Computed properties of Ga4Al2P3Bi3 (P-4m2)

Ga4Al2P3Bi3 was modelled from Ga4Al2P3As3 (P-4m2; itself made from GaAs by substitution) by replacing As by Bi.

VASP relaxed the cell in PBE, with PBE PAW potentials (Al, P, Ga_d, Bi_d), a 450 eV cutoff, Gaussian smearing of 0.02 eV. A copy was also relaxed with the machine-learned potential SevenNet-0.

Computing times, on virtual CPUs of a shared server
Method | k-points | One run
PBE (VASP) | 7×7×2 | not given
r2SCAN (GPAW) | 7×7×2 | 4.1 min on 4 CPUs
SevenNet-0 | n/a | under 1 s on 1 CPU
One run is the wall time to compute the 12-atom cell from scratch, at fixed geometry with those k-points, plus any analysis of its bands, orbitals and charges, which differs between methods.

The formation energy's elemental references include orthorhombic P.

The crystal is tetragonal (P-4m2). Its primitive cell in extended XYZ format, in Å:
12
Lattice="4.2007 0 0 0 4.2007 0 0 0 18.0317" pbc="T T T"
Al 2.1 0 13.733
Al 0 2.1 4.299
P 2.1 2.1 3.026
P 2.1 2.1 9.016
P 2.1 2.1 15.006
Ga 0 2.1 16.321
Ga 2.1 0 1.711
Ga 2.1 0 7.715
Ga 0 2.1 10.317
Bi 0 0 0
Bi 0 0 6.007
Bi 0 0 12.024

Property | PBE | SevenNet-0
Formation energy (eV/atom) | −0.112 | −0.142
Volume per atom (Å³) | 26.52 | 26.48

It has no band gap in PBE.

At 0 K, SevenNet-0 finds a vibration that is very soft or unstable.